Relaxed structures: SiGe

In SiGe, a fraction x of the Si atoms was replaced by Sn. Every composition used one cell of 8 atoms with 4 of these sites, and the atoms and the lattice relaxed.

SiGe (F-43m), relaxed in SOGGA11 (VASP):
{"group": "F-43m", "cell": {"a": 5.537}, "sites": [["Ge", "4a", 0, 0, 0], ["Si", "4d", 0.25, 0.25, 0.75]]}

SiGe (F-43m), relaxed in r2SCAN+SOC (our DFT code):
{"group": "F-43m", "cell": {"a": 5.545}, "sites": [["Ge", "4a", 0, 0, 0], ["Si", "4d", 0.25, 0.25, 0.75]]}

SiGe (F-43m), relaxed in HISS (our DFT code):
{"group": "F-43m", "cell": {"a": 5.521}, "sites": [["Ge", "4a", 0, 0, 0], ["Si", "4d", 0.25, 0.25, 0.75]]}

SnSi3Ge4 (P-43m), relaxed in SOGGA11 (VASP):
{"group": "P-43m", "cell": {"a": 5.675}, "sites": [["Ge", "4e", 0.2372, 0.2372, 0.7628], ["Si", "3d", 0, 0, 0.5], ["Sn", "1b", 0.5, 0.5, 0.5]]}

SnSi3Ge4 (P-43m), relaxed in r2SCAN+SOC (our DFT code):
{"group": "P-43m", "cell": {"a": 5.686}, "sites": [["Ge", "4e", 0.2387, 0.2387, 0.7613], ["Si", "3d", 0, 0, 0.5], ["Sn", "1b", 0.5, 0.5, 0.5]]}

SnSi3Ge4 (P-43m), relaxed in HSE06 (our DFT code):
{"group": "P-43m", "cell": {"a": 5.691}, "sites": [["Ge", "4e", 0.2388, 0.2388, 0.7612], ["Si", "3d", 0, 0, 0.5], ["Sn", "1b", 0.5, 0.5, 0.5]]}

SnSiGe2 (P-4m2), relaxed in LDA (VASP):
{"group": "P-4m2", "cell": {"a": 4.09, "c": 5.828}, "sites": [["Ge", "2g", 0, 0.5, 0.2259], ["Si", "1a", 0, 0, 0], ["Sn", "1c", 0.5, 0.5, 0.5]]}

SnSiGe2 (P-4m2), relaxed in SOGGA11 (VASP):
{"group": "P-4m2", "cell": {"a": 4.106, "c": 5.851}, "sites": [["Ge", "2g", 0, 0.5, 0.2227], ["Si", "1a", 0, 0, 0], ["Sn", "1c", 0.5, 0.5, 0.5]]}

SnSiGe2 (P-4m2), relaxed in HSE06 (our DFT code):
{"group": "P-4m2", "cell": {"a": 4.112, "c": 5.867}, "sites": [["Ge", "2g", 0, 0.5, 0.2263], ["Si", "1a", 0, 0, 0], ["Sn", "1c", 0.5, 0.5, 0.5]]}

SnSiGe2 (P-4m2), relaxed in HISS (our DFT code):
{"group": "P-4m2", "cell": {"a": 4.087, "c": 5.826}, "sites": [["Ge", "2g", 0, 0.5, 0.2267], ["Si", "1a", 0, 0, 0], ["Sn", "1c", 0.5, 0.5, 0.5]]}

Sn3SiGe4 (P-43m), relaxed in LDA (VASP):
{"group": "P-43m", "cell": {"a": 5.94}, "sites": [["Ge", "4e", 0.2373, 0.2373, 0.2373], ["Si", "1a", 0, 0, 0], ["Sn", "3c", 0, 0.5, 0.5]]}

Sn3SiGe4 (P-43m), relaxed in SOGGA11 (VASP):
{"group": "P-43m", "cell": {"a": 5.97}, "sites": [["Ge", "4e", 0.2351, 0.2351, 0.2351], ["Si", "1a", 0, 0, 0], ["Sn", "3c", 0, 0.5, 0.5]]}

Sn3SiGe4 (P-43m), relaxed in r2SCAN+SOC (our DFT code):
{"group": "P-43m", "cell": {"a": 5.977}, "sites": [["Ge", "4e", 0.2372, 0.2372, 0.2372], ["Si", "1a", 0, 0, 0], ["Sn", "3c", 0, 0.5, 0.5]]}

Sn3SiGe4 (P-43m), relaxed in HSE06 (our DFT code):
{"group": "P-43m", "cell": {"a": 5.978}, "sites": [["Ge", "4e", 0.2375, 0.2375, 0.2375], ["Si", "1a", 0, 0, 0], ["Sn", "3c", 0, 0.5, 0.5]]}

SnGe (F-43m), relaxed in LDA (VASP):
{"group": "F-43m", "cell": {"a": 6.084}, "sites": [["Ge", "4a", 0, 0, 0], ["Sn", "4d", 0.25, 0.25, 0.75]]}

SnGe (F-43m), relaxed in SOGGA11 (VASP):
{"group": "F-43m", "cell": {"a": 6.124}, "sites": [["Ge", "4a", 0, 0, 0], ["Sn", "4d", 0.25, 0.25, 0.75]]}

SnGe (F-43m), relaxed in HISS (our DFT code):
{"group": "F-43m", "cell": {"a": 6.082}, "sites": [["Ge", "4a", 0, 0, 0], ["Sn", "4d", 0.25, 0.25, 0.75]]}
